Crystal record: WNi2Si3 (R3m)

This crystal was modelled from VNi2Si3 (R3m; itself made from NiSi2 by substitution) by replacing V by W.

The geometry is from r2SCAN (VASP, 500 eV cutoff) under symmetry constraints. Single-point runs followed with the hybrid HSE06 (VASP). Values from PBEsol (VASP) follow a separate relaxation.

Computing times, on virtual CPUs of a shared Intel Xeon server
Method | k-points | One run
r2SCAN (VASP) | 12×12×12 | not given
r2SCAN (GPAW) | 12×12×12 | 16 min on 8 CPUs
PBEsol (VASP) | 12×12×12 | not given
HSE06 (VASP) | 10×10×10 | not given
RPA@r2SCAN (VASP) | n/a | not given
One run is the wall time to compute the 6-atom cell from scratch, at fixed geometry with those k-points, plus any analysis of its bands, orbitals and charges, which differs between methods. HSE06 (VASP) takes its exact exchange from every second k-point along each axis. The RPA's time for a cell covers about twenty starts of its program, on the primitive cell and several k-meshes, which count as one run.

A machine-learned potential finds that this structure, once disturbed, distorts and gains at least 8 meV per atom. The properties listed below are for a state with no moment on Ni. HSE06 tends to make a metal's bands too wide and its moments too large, so a GGA is often nearer to measurement. The density of states is a broadened average over interpolated bands, and can be 20% or more from the value at the Fermi level itself.

The crystal is trigonal (R3m). Its primitive cell in fractional coordinates:
a, b, c = 3.744, 3.744, 7.078 Å; α, β, γ = 105.34°, 105.34°, 60°
Si 0.121 0.121 0.3631
Si 0.8788 0.8788 0.6364
Si 0.6238 0.6238 0.8713
W 0.3789 0.3789 0.1366
Ni 0.991 0.991 0.9731
Ni 0.5066 0.5066 0.5197

Property | Method and value
Formation energy (eV/atom) | r2SCAN gives −0.147, PBEsol gives −0.234
Volume per atom (Å³) | r2SCAN gives 13.64, PBEsol gives 13.58
Density of states at E_F (states/eV per atom) | r2SCAN gives 0.41, HSE06 gives 0.32, PBEsol gives 0.43

It has no band gap in r2SCAN, and the states at the Fermi level are mainly W d and Ni d. It has none in HSE06 either.

At 0 K, the machine-learned potential PET-OMat-S finds it unstable, with imaginary vibration in a supercell of 24 atoms (down to 72i cm⁻¹). The RPA's numerical error is about 5 meV per atom in a crystal with a clear gap and 15 in one without, or at times three times that, so it doesn't resolve smaller differences. Its formation energies count from magnetic elements whose own energies can be 0.1 to 0.2 eV per atom off. In RPA@r2SCAN (VASP), at the r2SCAN geometry, this crystal's formation energy from the elements is −0.055 eV/atom.